Relaxed structures: ZnTe

One point defect at a time was put into strained ZnTe: Zn vacancy; Te vacancy. The perfect cell has 32 atoms. Its lattice was held, and the atoms relaxed.

ZnTe (Imm2), under -3% of biaxial strain in the (110) plane, relaxed in PBE (GPAW):
{"group": "Imm2", "cell": {"a": 4.239, "b": 4.447, "c": 5.995}, "sites": [["Te", "2b", 0, 0.5, 0.2543], ["Zn", "2a", 0, 0, 0.4957]]}

A neutral Zn vacancy in ZnTe (Imm2), under -3% of biaxial strain in the (110) plane, 32-atom cell, relaxed in PBE (GPAW):
{"group": "Fmm2", "cell": {"a": 16.956, "b": 17.788, "c": 11.989}, "sites": [["Te", "8c", 0, 0.1171, 0.6116], ["Te", "8c", 0, 0.1248, 0.1236], ["Te", "8d", 0.1128, 0, 0.3845], ["Te", "8d", 0.126, 0, 0.8703], ["Te", "16e", 0.1239, 0.2494, 0.3722], ["Te", "16e", 0.2499, 0.1242, 0.1235], ["Zn", "4a", 0, 0, 0.0007], ["Zn", "8b", 0.25, 0.25, 0.0021], ["Zn", "8c", 0, 0.2469, 0.5086], ["Zn", "8d", 0.2456, 0, 0.4973], ["Zn", "16e", 0.1204, 0.1261, 0.7476], ["Zn", "16e", 0.125, 0.1201, 0.2569]]}

A neutral Te vacancy in ZnTe (Imm2), under -3% of biaxial strain in the (110) plane, 32-atom cell, relaxed in PBE (GPAW):
{"group": "Fmm2", "cell": {"a": 16.956, "b": 17.788, "c": 11.989}, "sites": [["Te", "4a", 0, 0, 0.7494], ["Te", "8b", 0.25, 0.25, 0.2456], ["Te", "8c", 0, 0.2477, 0.7576], ["Te", "8d", 0.2331, 0, 0.2598], ["Te", "16e", 0.1238, 0.1203, 0.4976], ["Te", "16e", 0.1286, 0.1243, 0.9981], ["Zn", "8c", 0, 0.1261, 0.6281], ["Zn", "8c", 0, 0.1494, 0.1058], ["Zn", "8d", 0.0745, 0, 0.362], ["Zn", "8d", 0.1304, 0, 0.8716], ["Zn", "16e", 0.1292, 0.2463, 0.3824], ["Zn", "16e", 0.247, 0.1196, 0.6324]]}
